Relaxed structures: WVS2Se2

One point defect at a time was put into WVS2Se2: S-on-V antisite; Se vacancy (next to 3 W); O interstitial. The perfect cell has 24 atoms. Its lattice was held, and the atoms relaxed.

A neutral S-on-V antisite in WVS2Se2 (P3m1), 24-atom cell, spin-polarized, relaxed in PBE+D3(BJ) (VASP):
{"group": "P3m1", "cell": {"a": 6.428, "c": 12.239}, "sites": [["S", "1a", 0, 0, 0.3256], ["S", "1a", 0, 0, 0.6132], ["S", "1c", "2/3", "1/3", 0.3639], ["S", "3d", 0.1805, 0.3609, 0.3831], ["S", "3d", 0.5006, 0.0012, 0.6134], ["Se", "1a", 0, 0, 0.879], ["Se", "1c", "2/3", "1/3", 0.12], ["Se", "3d", 0.0005, 0.5002, 0.8797], ["Se", "3d", 0.1685, 0.337, 0.1209], ["V", "3d", 0.0068, 0.5034, 0.2506], ["W", "1c", "2/3", "1/3", 0.7393], ["W", "3d", 0.1668, 0.3337, 0.7387]]}

A neutral Se vacancy (next to 3 W) in WVS2Se2 (P3m1), 24-atom cell, spin-polarized, relaxed in PBE+D3(BJ) (VASP):
{"group": "P3m1", "cell": {"a": 6.428, "c": 12.239}, "sites": [["S", "1a", 0, 0, 0.609], ["S", "1c", "2/3", "1/3", 0.3784], ["S", "3d", 0.0072, 0.5036, 0.6151], ["S", "3d", 0.1668, 0.3336, 0.3784], ["Se", "1c", "2/3", "1/3", 0.1273], ["Se", "3d", 0.1662, 0.3324, 0.1273], ["Se", "3d", 0.5006, 0.0013, 0.8791], ["V", "1a", 0, 0, 0.2633], ["V", "3d", 0.5001, 0.0001, 0.2628], ["W", "1c", "2/3", "1/3", 0.7385], ["W", "3d", 0.1598, 0.3197, 0.7387]]}

A neutral O interstitial in WVS2Se2 (P3m1), 24-atom cell, spin-polarized, relaxed in PBE+D3(BJ) (VASP):
25
Lattice="6.4284 0 0 -3.2142 5.5672 0 0 0 12.2387" pbc="T T T"
Se 4.565 0.6 1.414
Se 0.155 4.097 1.414
Se 3.186 3.728 1.533
Se 1.499 0.99 1.646
O -1.293 2.602 2.807
V 3.253 1.844 3.214
V -1.578 4.612 3.214
V 1.712 4.578 3.334
V 0.15 1.769 3.46
S 4.908 0.79 4.725
S 0.163 3.705 4.725
S 3.308 3.657 4.707
S 1.799 0.817 4.759
S 0.054 1.825 7.501
S 3.271 1.822 7.499
S -1.549 4.607 7.499
S 1.664 4.606 7.496
W 1.661 0.897 9.035
W 4.875 0.897 9.033
W 0.054 3.68 9.033
W 3.276 3.676 9.029
Se 1.674 4.6 10.733
Se 0.05 1.827 10.762
Se 3.265 1.824 10.758
Se -1.554 4.611 10.758
